Triclinic PbTa2O2F8 from first principles

PbTa2O2F8 was built from PbV2O2F8 (P-1) by replacing V by Ta.

The geometry is from rev-vdW-DF2 (VASP, 520 eV cutoff) under symmetry constraints. Single-point runs followed with the hybrid HSE06 (VASP) and mTASK (VASP).

Computing times, on virtual CPUs of a shared Intel Xeon server
Method | k-points | One run
rev-vdW-DF2 (VASP) | 6×5×4 | 2.9 min on 16 CPUs
mTASK (VASP) | 6×5×4 | 24 min on 8 CPUs
DSH (VASP) | 3×3×2 | 11 min on 16 CPUs
HSE06 (VASP) | 4×3×3 | 26 min on 16 CPUs
HSE06+BSE (VASP) | 5×4×4 | 45 min on 16 CPUs
One run is the wall time to compute the 13-atom cell from scratch, at fixed geometry with those k-points, plus any analysis of its bands, orbitals and charges, which differs between methods. One run of DSH (VASP) leaves out the run for its permittivity. Semilocal runs correct the energies, forces and stresses of HSE06 (VASP) for a coarse k-mesh, and a single run's time leaves them out. The time of a method with +BSE in its name includes its semilocal bands and screening, but not the run whose gap it borrows.

An atom moved by 0.9 Å as the cell relaxed, so its bonds may not be those that it was built with. The cell's proportions changed by 52% as it relaxed. Spin-orbit coupling is left out of the properties listed below, though the crystal holds Pb. mTASK is a more strongly nonlocal form of the meta-GGA TASK, made for the gaps of low-dimensional materials. The HSE06 k-mesh is coarse, which can put its gap about 0.05 eV off.

data_PbTa2O2F8
_symmetry_space_group_name_H-M 'P-1'
_symmetry_Int_Tables_number 2
_cell_length_a 6.033
_cell_length_b 6.045
_cell_length_c 6.486
_cell_angle_alpha 92.14
_cell_angle_beta 114.07
_cell_angle_gamma 99.56
loop_
_atom_site_label
_atom_site_fract_x
_atom_site_fract_y
_atom_site_fract_z
O1 0.402 0.2602 0.2153
F1 0.2249 0.0062 0.7288
F2 0.2205 0.7955 0.3543
F3 0.1643 0.387 0.5284
F4 0.8152 0.3628 0.0968
Ta1 0.7271 0.291 0.3461
Pb1 0 0 0

Property | Method and value
Band gap (eV) | rev-vdW-DF2 gives 4.60, HSE06 gives 6.06, mTASK gives 6.19
Formation energy (eV/atom) | rev-vdW-DF2 gives −3.014
Volume per atom (Å³) | rev-vdW-DF2 gives 16.27

In rev-vdW-DF2 the gap is nearly direct; the valence edge is mainly O p and Pb s; the conduction edge is mainly Ta d. The hybrid DSH in the program VASP disagrees on the band gap, giving 8.15 eV. Local-orbital LDA in the program SIESTA has no result, as it relaxes the parent to another structure. r2SCAN+rVV10 in the program VASP has no result, as it relaxes the crystal to another structure. Excitons were added by the Bethe-Salpeter equation (HSE06+BSE, in VASP), on PBEsol bands moved rigidly to the gap of HSE06. In tests, such excitons' binding energies lay up to 35% above those of published calculations. The ions are held still. In a polar crystal their screening weakens the real binding, at times severalfold if it is well under 1 eV. The equation's k-mesh and limited bands can put its refractive index 5% off, or 10% near the absorption edge. HSE06's gap is often 1 to 3 eV too narrow in a wide-gap crystal, and about 1 eV in a thin film, which puts the excitons too low by as much, and an index up to 15% too high. In HSE06+BSE, the lowest direct exciton's binding energy is 2.59 eV, the lowest bright exciton's energy is 4.68 eV and the mean refractive index at 589 nm is 1.79. The binding energy counts from the smallest direct gap, and that exciton is dark or weak.